Relaxed structures: SnGe3Se4

In SnGe3Se4, a fraction x of the Se atoms was replaced by S. Every composition used one cell of 16 atoms with 8 of these sites, and the atoms and the lattice relaxed.

SnGe3Se2S2 (Pm), relaxed in rev-vdW-DF2 (VASP):
{"group": "Pm", "cell": {"a": 4.323, "b": 3.874, "c": 10.993, "beta": 90.41}, "sites": [["Ge", "1a", 0.1441, 0, 0.8817], ["Ge", "1b", 0.5958, 0.5, 0.635], ["Ge", "1b", 0.9007, 0.5, 0.1232], ["S", "1b", 0.5068, 0.5, 0.8512], ["S", "1b", 0.9718, 0.5, 0.3421], ["Se", "1a", 0.4964, 0, 0.134], ["Se", "1a", 0.9979, 0, 0.6472], ["Sn", "1a", 0.3865, 0, 0.3855]]}
